Relaxed structures: Pb2ZrGeO6

In Pb2ZrGeO6, every Pb atom was replaced by Ca, Sr or Ba. Each began in the structure of Pb2ZrGeO6, and the atoms and the lattice relaxed within its symmetry.

Pb2ZrGeO6 (Amm2), relaxed in r2SCAN+rVV10:
{"group": "Amm2", "cell": {"a": 7.572, "b": 5.88, "c": 6.074}, "sites": [["Ge", "2b", 0.5, 0, 0.4697], ["O", "4c", 0.2739, 0, 0.5612], ["O", "4d", 0, 0.2392, 0.7895], ["O", "4e", 0.5, 0.249, 0.8106], ["Pb", "4c", 0.2652, 0, 0.9579], ["Zr", "2a", 0, 0, 0.5059]]}

Ca2ZrGeO6 (Amm2), unstable to distortion according to a learned potential, relaxed in r2SCAN+rVV10:
{"group": "Amm2", "cell": {"a": 7.557, "b": 5.685, "c": 5.901}, "sites": [["Ca", "4c", 0.2704, 0, 0.9533], ["Ge", "2b", 0.5, 0, 0.4775], ["O", "4c", 0.2714, 0, 0.5535], ["O", "4d", 0, 0.2302, 0.8043], ["O", "4e", 0.5, 0.2487, 0.7972], ["Zr", "2a", 0, 0, 0.5201]]}

Sr2ZrGeO6 (Amm2), unstable to distortion according to a learned potential, relaxed in PBEsol:
{"group": "Amm2", "cell": {"a": 7.75, "b": 5.724, "c": 5.748}, "sites": [["Ge", "2b", 0.5, 0, 0.4939], ["O", "4c", 0.268, 0, 0.535], ["O", "4d", 0, 0.2412, 0.7858], ["O", "4e", 0.5, 0.2445, 0.2773], ["Sr", "4c", 0.2679, 0, 0.0015], ["Zr", "2a", 0, 0, 0.5209]]}

Sr2ZrGeO6 (Amm2), unstable to distortion according to a learned potential, relaxed in r2SCAN+rVV10:
{"group": "Amm2", "cell": {"a": 7.729, "b": 5.738, "c": 5.764}, "sites": [["Ge", "2b", 0.5, 0, 0.4908], ["O", "4c", 0.2694, 0, 0.5368], ["O", "4d", 0, 0.2453, 0.7804], ["O", "4e", 0.5, 0.2427, 0.2796], ["Sr", "4c", 0.2679, 0, 0.0043], ["Zr", "2a", 0, 0, 0.521]]}

Ba2ZrGeO6 (Amm2), relaxed in r2SCAN+rVV10:
{"group": "Amm2", "cell": {"a": 7.804, "b": 5.907, "c": 5.942}, "sites": [["Ba", "4c", 0.2633, 0, 0.0111], ["Ge", "2b", 0.5, 0, 0.4776], ["O", "4c", 0.27, 0, 0.5367], ["O", "4d", 0, 0.2491, 0.2735], ["O", "4e", 0.5, 0.2377, 0.2867], ["Zr", "2a", 0, 0, 0.5205]]}

Ba2ZrGeO6 (Amm2), held on the lattice of Pb2ZrGeO6, relaxed in PBEsol:
{"group": "Amm2", "cell": {"a": 7.603, "b": 5.859, "c": 6.053}, "sites": [["Ba", "4c", 0.262, 0, 0.0071], ["Ge", "2b", 0.5, 0, 0.4725], ["O", "4c", 0.2695, 0, 0.543], ["O", "4d", 0, 0.2489, 0.2752], ["O", "4e", 0.5, 0.2388, 0.2859], ["Zr", "2a", 0, 0, 0.5191]]}

Ba2ZrGeO6 (Amm2), held on the lattice of Pb2ZrGeO6, relaxed in r2SCAN+rVV10:
{"group": "Amm2", "cell": {"a": 7.572, "b": 5.88, "c": 6.074}, "sites": [["Ba", "4c", 0.2621, 0, 0.0077], ["Ge", "2b", 0.5, 0, 0.4695], ["O", "4c", 0.2711, 0, 0.5436], ["O", "4d", 0, 0.2481, 0.2746], ["O", "4e", 0.5, 0.2369, 0.2868], ["Zr", "2a", 0, 0, 0.519]]}
